Hexagonal GdRh3Pd2 from first principles

The starting structure is that of PrPd5 (P6322), with Pr replaced by Gd, and the Pd on one of its sites replaced by Rh.

Method
VASP relaxed the atoms and the lattice in PBE+U, with PBE PAW potentials (Rh_pv, Pd, Gd), a 520 eV cutoff, Gaussian smearing of 0.1 eV, U = 6 eV on Gd f and 6×6×3 k-points along the computed cell's own vectors. The spins are collinear and spin–orbit coupling is left out, so no moment has an orbital part. An atom's moment is the part within a sphere round it, so the atoms' moments needn't add up to the cell's. In a test, a search of spin orders like the one below ended with antiparallel spins for three in four known antiferromagnets, and with parallel ones for seven in eight ferromagnets.

Computing times, on virtual CPUs of a shared Intel Xeon server
Method | k-points | Work | Runs | Total CPU time
PBE+U (VASP) | 6×6×3 | 1 cell of 12 atoms, relaxed | 6 | 13 h
A total includes any relaxation, mostly from another method's geometry, and further runs for band edges, spin states, other properties or references, whose cells and meshes can differ.

The PBE+U formation energy is against the pure elements, each relaxed by the same method, and has no fitted corrections. In a test on known compounds, such values lay typically 0.05 eV per atom from measured enthalpies, and over 0.18 in one case of ten. It doesn't show whether the crystal is stable against other compounds.

Structure
The crystal is hexagonal (P6322). Its 12-atom cell in POSCAR format:
GdRh3Pd2
1.0
4.9519 0 0
-2.476 4.2885 0
0 0 9.2548
Rh Pd Gd
6 4 2
Direct
0.3206 0.3206 0.5
0.6794 0 0.5
0 0.6794 0.5
0.6794 0.6794 0
0.3206 0 0
0 0.3206 0
0.3333 0.6667 0.25
0.6667 0.3333 0.75
0 0 0.25
0 0 0.75
0.3333 0.6667 0.75
0.6667 0.3333 0.25

Spin moments in μB, in the same order of atoms:
PBE+U: −0.08 −0.08 −0.08 −0.08 −0.08 −0.08 −0.03 −0.03 −0.02 −0.02 6.89 6.89

Results
Property | Method and value
Net spin moment of the 12-atom cell | PBE+U gives 13.72 μB
Formation energy | PBE+U gives −0.277 eV/atom
Volume | PBE+U gives 16.38 Å³ per atom

In PBE+U the state given has parallel spins, and no gap or one of under 0.1 eV. Its spins started with sizes of 7 μB on Gd. The crystal was first relaxed from a start with parallel spins, and two other patterns of signs were then tried at that geometry. The first state is the one given. The nearest other had antiparallel spins that cancel, and lay 1 meV per atom of Gd above it. So small a difference leaves the true order open. The relaxation kept the symmetry of the atoms and their starting spins. Any distortions of under 0.02 Å were then averaged out.